Computed properties of SrPdBr6 (R-3m)

SrPdBr6 was modelled from SrPdF6 (R-3m) by replacing F by Br.

We optimised the atoms and lattice with plane-wave r2SCAN in VASP, keeping the symmetry. For comparison we relaxed it with the hybrid HSE06 (VASP) and PBEsol (Quantum ESPRESSO).

Computing times, on virtual CPUs of a shared Intel Xeon server
Method | k-points | One run
r2SCAN (VASP) | 5×5×5 | not given
r2SCAN (GPAW) | 5×5×5 | 4.1 min on 4 CPUs
PBEsol (Quantum ESPRESSO) | 5×5×5 | not given
GLLB-SC (GPAW) | 5×5×5 | 3.2 min on 2 CPUs
HSE06 (VASP) | 3×3×3 | not given
r2SCAN0 (VASP) | 3×3×3 | not given
PBEsol+DMFT (w2dynamics) | 6×6×6 | not given
One run is the wall time to compute the 8-atom cell from scratch, at fixed geometry with those k-points, plus any analysis of its bands, orbitals and charges, which differs between methods. Semilocal runs correct the energies, forces and stresses of HSE06 (VASP) for a coarse k-mesh, and a single run's time leaves them out. DMFT's k-points and times are for primitive cells, which can have fewer atoms, and one run covers its bands and all the iterations of its loop.

The cell's proportions changed by 40% as it relaxed. A machine-learned potential finds that this structure, once disturbed, distorts and gains at least 9 meV per atom. The formation energy's elemental references include the Br2 molecule. The HSE06 k-mesh is coarse, which can put its gap about 0.05 eV off.

{"space_group": "R-3m (No. 166, hexagonal axes)", "abc_angstrom": [11.218, 11.218, 7.53], "angles": [90, 90, 120], "sites": [["Br", "18h", 0.2102, 0.1051, 0.3091], ["Sr", "3a", 0, 0, 0], ["Pd", "3b", 0, 0, 0.5]]}

Property | Method and value
Band gap (eV) | r2SCAN gives 0.47, HSE06 gives 1.58, PBEsol gives 0.13
Formation energy (eV/atom) | r2SCAN gives −1.189, HSE06 gives −1.075, PBEsol gives −1.081
Volume per atom (Å³) | r2SCAN gives 34.19, HSE06 gives 38.41, PBEsol gives 31.94
Harmonic-mean hole mass (m_e) | r2SCAN gives 1.99

In r2SCAN the gap is nearly direct; the valence edge is mainly Br p; the conduction edge is mainly Pd d and Br p. GLLB-SC in the program GPAW disagrees on the harmonic-mean hole mass, giving 2.53 m_e. N12 in the program VASP has no result, as it relaxes the crystal to another structure. Dynamical mean-field theory (PBEsol+DMFT in w2dynamics; U = 5.2 eV and J = 0.7 eV on Pd d; a static U of 3 eV on Br p) describes the paramagnet at 600 K. Such results depend on U and J, and a gap is typically 0.6 eV off. The paramagnet is an insulator, whose states are 2% Pd d just below the gap and 33% just above. It has a gap of about 0.7 eV and no large unscreened d moment.

At 0 K, the machine-learned potential PET-MAD-S 1.6 finds it unstable, with imaginary vibration at the zone centre (down to 29i cm⁻¹).